Crystal record: Ba5Cr2Al3Sn (P-6m2)

The starting structure is that of Ba5Al5Sn (P-6m2), with the Al on one of its sites replaced by Cr.

Method
VASP relaxed the atoms and the lattice in PBE, with PBE PAW potentials (Al, Cr_pv, Sn_d, Ba_sv_GW), a 520 eV cutoff, Gaussian smearing of 0.1 eV and 5×5×1 k-points along the computed cell's own vectors. The spins are collinear and spin–orbit coupling is left out, so no moment has an orbital part. An atom's moment is the part within a sphere round it, so the atoms' moments needn't add up to the cell's. In a test, such moments on V to Ni lay typically 0.2 to 0.4 μB from measured ordered moments. In a test, a search of spin orders like the one below ended with antiparallel spins for three in four known antiferromagnets, and with parallel ones for seven in eight ferromagnets.

Computing times, on virtual CPUs of a shared server
Method | k-points | Work | Runs | Total CPU time
PBE (VASP) | 5×5×1 | 1 cell of 22 atoms, relaxed | 13 | 12 h
A total includes any relaxation, mostly from another method's geometry, and further runs for band edges, spin states, other properties or references, whose cells and meshes can differ.

The PBE formation energy is against the pure elements, each relaxed by the same method, and has no fitted corrections. In a test on known compounds, such values lay typically 0.05 eV per atom from measured enthalpies, and over 0.18 in one case of ten. It doesn't show whether the crystal is stable against other compounds.

Structure
The crystal is hexagonal (P-6m2). Its 22-atom cell in POSCAR format:
Ba5Cr2Al3Sn
1.0
6.298 0 0
-3.149 5.4542 0
0 0 21.5837
Al Cr Sn Ba
6 4 2 10
Direct
0.952 0.476 0.25
0.524 0.476 0.25
0.524 0.048 0.25
0.952 0.476 0.75
0.524 0.476 0.75
0.524 0.048 0.75
0.3333 0.6667 0.3275
0.3333 0.6667 0.1725
0.3333 0.6667 0.8275
0.3333 0.6667 0.6725
0 0 0
0 0 0.5
0.6667 0.3333 0.4008
0.6667 0.3333 0.0992
0 0 0.3331
0 0 0.1669
0.3333 0.6667 0
0.6667 0.3333 0.9008
0.6667 0.3333 0.5992
0 0 0.8331
0 0 0.6669
0.3333 0.6667 0.5

Spin moments in μB, in the same order of atoms:
PBE: −0.02 −0.02 −0.02 0.02 0.02 0.02 3.77 3.77 −3.77 −3.77 0.00 0.00 0.02 0.02 0.03 0.03 0.00 −0.02 −0.02 −0.03 −0.03 0.00

Results
Property | Method and value
Net spin moment of the 22-atom cell | PBE gives 0.00 μB
Formation energy | PBE gives −0.018 eV/atom
Volume | PBE gives 33.70 Å³ per atom

In PBE the state given has antiparallel spins that cancel, and no gap or one of under 0.1 eV. Its spins started with sizes of 3 μB on Cr. The cell was doubled to hold this order. The crystal was first relaxed from a start with parallel spins, and two other patterns of signs were then tried at that geometry. The lower lay 24 meV per atom of Cr below the first state, so it was relaxed in its turn and is the one given. The first had parallel spins, with a net moment of 20.31 μB for this cell. An order that wasn't tried may lie lower. The relaxation kept the symmetry of the atoms and their starting spins. Any distortions of under 0.02 Å were then averaged out.